Trigonal BaPdSi2 from first principles

This crystal was built from BaRhSi2 (R-3m) by replacing Rh by Pd.

Method
We optimised the atoms and lattice with plane-wave r2SCAN in our DFT code, keeping the symmetry. For comparison we relaxed it with PBEsol (our DFT code).

Computing times, on virtual CPUs of a shared AMD EPYC server
Method | k-points | One run
r2SCAN (our DFT code) | 10×10×10 | 47 s on 1 CPU
PBEsol (our DFT code) | 10×10×10 | 32 s on 1 CPU
SCAN (GPAW) | 10×10×10 | not given
M06-SX (VASP) | 8×8×8 | not given
HSE06 (our DFT code) | 8×8×8 | 40 s on 4 CPUs
One run is the wall time to compute the 4-atom cell from scratch, at fixed geometry with those k-points, plus any analysis of its bands, orbitals and charges, which differs between methods. M06-SX (VASP) takes its exact exchange from every second k-point along each axis.

The plasma energy is the unscreened one, from the bands' slopes on the Fermi surface, which was sampled on a fine grid of its own, and not on the k-mesh. It is not the plasmon's energy, which is shifted by transitions between bands. Among metals that have been measured, Drude fits to optical data mostly come within 10% of such values for simple and noble metals. They are up to about 40% lower for transition metals and their compounds, and lower still for strongly correlated ones. The mean over directions is a root mean square, and can be far from the value in any one direction: here the values in the basal plane and along c differ by a factor of up to 1.7. The resistivity is only the part that phonons cause in a perfect, ordered crystal, by the Boltzmann equation with harmonic phonons and no thermal expansion. In tests, half of 74 compounds measured 1.1 to 2 times r2SCAN's value, or 1.2 to 2.1 times PBEsol's, in part from their defects. A quarter measured more, carbides often several times as much, and a few about a third less than was computed. The mean over directions is the inverse of the mean conductivity, and is near a polycrystal's value.

Structure
data_BaPdSi2
_symmetry_space_group_name_H-M 'R-3m'
_symmetry_Int_Tables_number 166
_cell_length_a 4.167
_cell_length_b 4.167
_cell_length_c 18.027
_cell_angle_alpha 90
_cell_angle_beta 90
_cell_angle_gamma 120
loop_
_atom_site_label
_atom_site_fract_x
_atom_site_fract_y
_atom_site_fract_z
Si1 0 0 0.204
Pd1 0 0 0.5
Ba1 0 0 0

Stability
At 0 K, r2SCAN finds no imaginary vibration in a supercell of 256 atoms.

Properties
Property | r2SCAN | PBEsol
Formation energy (eV/atom) | −0.618 | −0.649
Volume per atom (Å³) | 22.58 | 21.88
Resistivity from phonons at 300 K (mean over directions), in μΩ cm | 33.6 | 31.4
Drude plasma energy (mean over directions), in eV | 4.06 | 4.13

It has no band gap in r2SCAN. It has none in M06-SX or HSE06 either.